Relaxed structures: NaCd2InS4

In NaCd2InS4, a fraction x of the S atoms was replaced by Se. Every composition used one cell of 8 atoms with 4 of these sites, and the atoms and the lattice relaxed.

NaCd2InS4 (I-42m), relaxed in LDA (VASP):
{"group": "I-42m", "cell": {"a": 5.955, "c": 11.144}, "sites": [["Cd", "4d", 0, 0.5, 0.25], ["In", "2b", 0, 0, 0.5], ["Na", "2a", 0, 0, 0], ["S", "8i", 0.2359, 0.2359, 0.6278]]}

NaCd2InS4 (I-42m), relaxed in r2SCAN+D4 (our DFT code):
{"group": "I-42m", "cell": {"a": 6.052, "c": 11.221}, "sites": [["Cd", "4d", 0, 0.5, 0.25], ["In", "2b", 0, 0, 0.5], ["Na", "2a", 0, 0, 0], ["S", "8i", 0.2346, 0.2346, 0.6272]]}

NaCd2InS4 (I-42m), relaxed in ωB97X (VASP):
{"group": "I-42m", "cell": {"a": 6.057, "c": 11.298}, "sites": [["Cd", "4d", 0, 0.5, 0.25], ["In", "2b", 0, 0, 0.5], ["Na", "2a", 0, 0, 0], ["S", "8i", 0.2312, 0.2312, 0.6268]]}

NaCd2InSeS3 (Cm), relaxed in PBEsol (our DFT code):
{"group": "Cm", "cell": {"a": 8.558, "b": 8.663, "c": 7.066, "beta": 126.49}, "sites": [["Cd", "4b", 0.0006, 0.2558, 0.5065], ["In", "2a", 0.495, 0, 0.9997], ["Na", "2a", 0.0048, 0, 0.9794], ["S", "2a", 0.395, 0, 0.263], ["S", "4b", 0.3678, 0.2312, 0.7453], ["Se", "2a", 0.3684, 0.5, 0.2542]]}

NaCd2InSeS3 (Cm), relaxed in HSE06 (VASP):
{"group": "Cm", "cell": {"a": 8.636, "b": 8.713, "c": 7.138, "beta": 126.54}, "sites": [["Cd", "4b", 0.0014, 0.2559, 0.5062], ["In", "2a", 0.4937, 0, 0.9982], ["Na", "2a", 0.0045, 0, 0.9835], ["S", "2a", 0.3947, 0, 0.259], ["S", "4b", 0.3699, 0.2305, 0.7471], ["Se", "2a", 0.3646, 0.5, 0.2526]]}

NaCd2InSe2S2 (Fmm2), relaxed in PBEsol (our DFT code):
{"group": "Fmm2", "cell": {"a": 8.589, "b": 8.809, "c": 11.493}, "sites": [["Cd", "8b", 0.25, 0.25, 0.2564], ["In", "4a", 0, 0, 0.4996], ["Na", "4a", 0, 0, 0.9798], ["S", "8c", 0, 0.2282, 0.3737], ["Se", "8d", 0.2438, 0, 0.6302]]}

NaCd2InSe2S2 (Fmm2), relaxed in LDA (VASP):
{"group": "Fmm2", "cell": {"a": 8.478, "b": 8.708, "c": 11.393}, "sites": [["Cd", "8b", 0.25, 0.25, 0.2563], ["In", "4a", 0, 0, 0.4999], ["Na", "4a", 0, 0, 0.9792], ["S", "8c", 0, 0.2296, 0.3746], ["Se", "8d", 0.2461, 0, 0.6295]]}

NaCd2InSe2S2 (Fmm2), relaxed in r2SCAN+D4 (our DFT code):
{"group": "Fmm2", "cell": {"a": 8.636, "b": 8.837, "c": 11.468}, "sites": [["Cd", "8b", 0.25, 0.25, 0.2563], ["In", "4a", 0, 0, 0.4992], ["Na", "4a", 0, 0, 0.9809], ["S", "8c", 0, 0.2291, 0.3748], ["Se", "8d", 0.2434, 0, 0.6288]]}

NaCd2InSe2S2 (Fmm2), relaxed in ωB97X (VASP):
{"group": "Fmm2", "cell": {"a": 8.675, "b": 8.851, "c": 11.566}, "sites": [["Cd", "8b", 0.25, 0.25, 0.2562], ["In", "4a", 0, 0, 0.4985], ["Na", "4a", 0, 0, 0.9825], ["S", "8c", 0, 0.2261, 0.3748], ["Se", "8d", 0.2392, 0, 0.6285]]}

NaCd2InSe2S2 (Fmm2), relaxed in HSE06 (VASP):
{"group": "Fmm2", "cell": {"a": 8.683, "b": 8.844, "c": 11.612}, "sites": [["Cd", "8b", 0.25, 0.25, 0.2561], ["In", "4a", 0, 0, 0.4981], ["Na", "4a", 0, 0, 0.9838], ["S", "8c", 0, 0.2281, 0.3743], ["Se", "8d", 0.2404, 0, 0.6286]]}

NaCd2InSe3S (Cm), relaxed in PBEsol (our DFT code):
{"group": "Cm", "cell": {"a": 8.856, "b": 8.737, "c": 7.252, "beta": 126.68}, "sites": [["Cd", "4b", 0.4942, 0.2449, 0.4937], ["In", "2a", 0.4951, 0, 0.0005], ["Na", "2a", 0.0253, 0, 0.0197], ["S", "2a", 0.4008, 0, 0.2607], ["Se", "2a", 0.3589, 0.5, 0.2486], ["Se", "4b", 0.3658, 0.24, 0.7415]]}

NaCd2InSe3S (Cm), relaxed in HSE06 (VASP):
{"group": "Cm", "cell": {"a": 8.904, "b": 8.819, "c": 7.321, "beta": 126.66}, "sites": [["Cd", "4b", 0.4954, 0.2444, 0.494], ["In", "2a", 0.4954, 0, 0.0019], ["Na", "2a", 0.0209, 0, 0.016], ["S", "2a", 0.3988, 0, 0.257], ["Se", "2a", 0.3575, 0.5, 0.249], ["Se", "4b", 0.3683, 0.2376, 0.7441]]}

NaCd2InSe4 (I-42m), relaxed in r2SCAN (our DFT code):
{"group": "I-42m", "cell": {"a": 6.332, "c": 11.829}, "sites": [["Cd", "4d", 0, 0.5, 0.25], ["In", "2b", 0, 0, 0.5], ["Na", "2a", 0, 0, 0], ["Se", "8i", 0.2357, 0.2357, 0.6275]]}

NaCd2InSe4 (I-42m), relaxed in LDA (VASP):
{"group": "I-42m", "cell": {"a": 6.21, "c": 11.68}, "sites": [["Cd", "4d", 0, 0.5, 0.25], ["In", "2b", 0, 0, 0.5], ["Na", "2a", 0, 0, 0], ["Se", "8i", 0.2378, 0.2378, 0.6279]]}

NaCd2InSe4 (I-42m), relaxed in r2SCAN+D4 (our DFT code):
{"group": "I-42m", "cell": {"a": 6.311, "c": 11.763}, "sites": [["Cd", "4d", 0, 0.5, 0.25], ["In", "2b", 0, 0, 0.5], ["Na", "2a", 0, 0, 0], ["Se", "8i", 0.2364, 0.2364, 0.6273]]}
